Relaxed structures: Cs2Cu2CrTe4

In Cs2Cu2CrTe4, a fraction x of the Cu atoms was replaced by Ag. Every composition used one cell of 9 atoms with 2 of these sites, and the atoms and the lattice relaxed.

Cs2Cu2CrTe4 (C2/m), spin-polarized, relaxed in r2SCAN+rVV10:
{"group": "C2/m", "cell": {"a": 15.676, "b": 4.108, "c": 8.752, "beta": 108.42}, "sites": [["Cr", "2a", 0, 0, 0], ["Cs", "4i", 0.1315, 0, 0.5583], ["Cu", "4i", 0.1953, 0.5, 0.987], ["Te", "4i", 0.0237, 0.5, 0.8033], ["Te", "4i", 0.1854, 0, 0.1634]]}

Cs2Cu2CrTe4 (C2/m), spin-polarized, relaxed in HSE06:
{"group": "C2/m", "cell": {"a": 15.837, "b": 4.15, "c": 8.825, "beta": 108.22}, "sites": [["Cr", "2a", 0, 0, 0], ["Cs", "4i", 0.1323, 0, 0.5613], ["Cu", "4i", 0.1945, 0.5, 0.9857], ["Te", "4i", 0.0226, 0.5, 0.8044], ["Te", "4i", 0.1843, 0, 0.1612]]}

Cs2Cu2CrTe4 (C2/m), spin-polarized, relaxed in HSE12s:
{"group": "C2/m", "cell": {"a": 15.847, "b": 4.163, "c": 8.832, "beta": 108.17}, "sites": [["Cr", "2a", 0, 0, 0], ["Cs", "4i", 0.1323, 0, 0.5604], ["Cu", "4i", 0.1936, 0.5, 0.985], ["Te", "4i", 0.0218, 0.5, 0.8029], ["Te", "4i", 0.1848, 0, 0.1622]]}

Cs2CuAgCrTe4 (Cm), spin-polarized, relaxed in PBEsol:
{"group": "Cm", "cell": {"a": 15.826, "b": 4.128, "c": 8.684, "beta": 108.76}, "sites": [["Ag", "2a", 0.308, 0, 0.0226], ["Cr", "2a", 0.4979, 0.5, 0.9979], ["Cs", "2a", 0.1313, 0, 0.5703], ["Cs", "2a", 0.3674, 0.5, 0.4284], ["Cu", "2a", 0.1913, 0.5, 0.984], ["Te", "2a", 0.0217, 0.5, 0.806], ["Te", "2a", 0.177, 0, 0.1647], ["Te", "2a", 0.3174, 0.5, 0.8233], ["Te", "2a", 0.488, 0, 0.2027]]}

Cs2CuAgCrTe4 (Cm), spin-polarized, relaxed in r2SCAN+rVV10:
{"group": "Cm", "cell": {"a": 16.062, "b": 4.169, "c": 8.767, "beta": 108.98}, "sites": [["Ag", "2a", 0.3067, 0, 0.021], ["Cr", "2a", 0.4988, 0.5, 0.9982], ["Cs", "2a", 0.1307, 0, 0.565], ["Cs", "2a", 0.3687, 0.5, 0.4333], ["Cu", "2a", 0.1913, 0.5, 0.9857], ["Te", "2a", 0.0231, 0.5, 0.804], ["Te", "2a", 0.1791, 0, 0.1657], ["Te", "2a", 0.3155, 0.5, 0.8232], ["Te", "2a", 0.4863, 0, 0.2038]]}

Cs2CuAgCrTe4 (Cm), spin-polarized, relaxed in HSE06:
{"group": "Cm", "cell": {"a": 16.171, "b": 4.216, "c": 8.852, "beta": 108.6}, "sites": [["Ag", "2a", 0.3077, 0, 0.0214], ["Cr", "2a", 0.4992, 0.5, 0.9983], ["Cs", "2a", 0.1318, 0, 0.5671], ["Cs", "2a", 0.3676, 0.5, 0.4317], ["Cu", "2a", 0.1899, 0.5, 0.9844], ["Te", "2a", 0.0218, 0.5, 0.8051], ["Te", "2a", 0.1786, 0, 0.1637], ["Te", "2a", 0.3166, 0.5, 0.8267], ["Te", "2a", 0.4868, 0, 0.2016]]}

Cs2CuAgCrTe4 (Cm), spin-polarized, relaxed in HSE12s:
{"group": "Cm", "cell": {"a": 16.195, "b": 4.227, "c": 8.857, "beta": 108.61}, "sites": [["Ag", "2a", 0.308, 0, 0.0217], ["Cr", "2a", 0.4994, 0.5, 0.9982], ["Cs", "2a", 0.1318, 0, 0.566], ["Cs", "2a", 0.3678, 0.5, 0.4328], ["Cu", "2a", 0.1892, 0.5, 0.984], ["Te", "2a", 0.0212, 0.5, 0.8035], ["Te", "2a", 0.1793, 0, 0.1653], ["Te", "2a", 0.3163, 0.5, 0.8262], ["Te", "2a", 0.487, 0, 0.2024]]}

Cs2Ag2CrTe4 (C2/m), spin-polarized, relaxed in PBEsol:
{"group": "C2/m", "cell": {"a": 16.14, "b": 4.19, "c": 8.694, "beta": 109.13}, "sites": [["Ag", "4i", 0.189, 0.5, 0.9738], ["Cr", "2a", 0, 0, 0], ["Cs", "4i", 0.1319, 0, 0.576], ["Te", "4i", 0.0112, 0.5, 0.798], ["Te", "4i", 0.1771, 0, 0.176]]}

Cs2Ag2CrTe4 (C2/m), spin-polarized, relaxed in r2SCAN+rVV10:
{"group": "C2/m", "cell": {"a": 16.389, "b": 4.233, "c": 8.769, "beta": 109.39}, "sites": [["Ag", "4i", 0.1899, 0.5, 0.9749], ["Cr", "2a", 0, 0, 0], ["Cs", "4i", 0.1309, 0, 0.5719], ["Te", "4i", 0.0125, 0.5, 0.7962], ["Te", "4i", 0.1791, 0, 0.1774]]}

Cs2Ag2CrTe4 (C2/m), spin-polarized, relaxed in HSE06:
{"group": "C2/m", "cell": {"a": 16.459, "b": 4.287, "c": 8.864, "beta": 108.87}, "sites": [["Ag", "4i", 0.1887, 0.5, 0.9753], ["Cr", "2a", 0, 0, 0], ["Cs", "4i", 0.1322, 0, 0.5723], ["Te", "4i", 0.0121, 0.5, 0.7985], ["Te", "4i", 0.1786, 0, 0.1737]]}

Cs2Ag2CrTe4 (C2/m), spin-polarized, relaxed in HSE12s:
{"group": "C2/m", "cell": {"a": 16.49, "b": 4.299, "c": 8.863, "beta": 108.91}, "sites": [["Ag", "4i", 0.1886, 0.5, 0.9753], ["Cr", "2a", 0, 0, 0], ["Cs", "4i", 0.132, 0, 0.5711], ["Te", "4i", 0.012, 0.5, 0.7975], ["Te", "4i", 0.1792, 0, 0.1745]]}
